Computed properties of Hf3ZrMo2N6 (R3)

The starting structure is that of MoN (P6_3/mmc), with 1/2 of the Mo replaced by Hf and 1/6 of the Mo replaced by Zr in one ordered arrangement.

How was it computed?
r2SCAN: meta-GGA DFT (our DFT code), gave the structure
PBEsol: plane-wave DFT (our DFT code), relaxed for itself
SevenNet-0: machine-learned potential, relaxed for itself

Computing times, on virtual CPUs of a shared Intel Xeon (Granite Rapids) server
Method | k-points | One run
r2SCAN (our DFT code) | 7×7×7 | 3.7 min on 2 CPUs
r2SCAN (VASP) | 7×7×7 | not given
PBEsol (our DFT code) | 7×7×7 | 3.2 min on 1 CPU
r2SCAN+SOC (our DFT code) | 7×7×7 | 16 min on 2 CPUs
SevenNet-0 | n/a | under 1 s on 1 CPU
One run is the wall time to compute the 12-atom cell from scratch, at fixed geometry with those k-points, plus any analysis of its bands, orbitals and charges, which differs between methods.

The density of states is a broadened average over interpolated bands, and can be 20% or more from the value at the Fermi level itself.

Where are the atoms?
The crystal is trigonal, R3 (No. 146, hexagonal axes), with a = 5.245 Å, c = 17.213 Å. Its sites are N 9b (0.3311, 0.3304, 0.0845), 9b (0.3407, 0.0001, 0.2489); Zr 3a (0, 0, 0.3310); Mo 3a (0, 0, 0.1666), 3a (0, 0, 0.8337); Hf 3a (0, 0, 0.0002), 3a (0, 0, 0.6687), 3a (0, 0, 0.4998).

What does the calculation predict?
Property | Method and value
Formation energy (eV/atom) | r2SCAN gives −1.147, PBEsol gives −1.174, SevenNet-0 gives −1.099
Volume per atom (Å³) | r2SCAN gives 11.39, PBEsol gives 11.15, SevenNet-0 gives 11.27
Bulk modulus (GPa) | SevenNet-0 gives 247
Density of states within 0.4 eV of E_F (states/eV per atom) | r2SCAN gives 0.43, PBEsol gives 0.43

It has no band gap in r2SCAN, and the states at the Fermi level are mainly Mo d and Hf d.

What is known of its stability?
At 0 K, SevenNet-0 finds no imaginary vibration in a supercell of 48 atoms.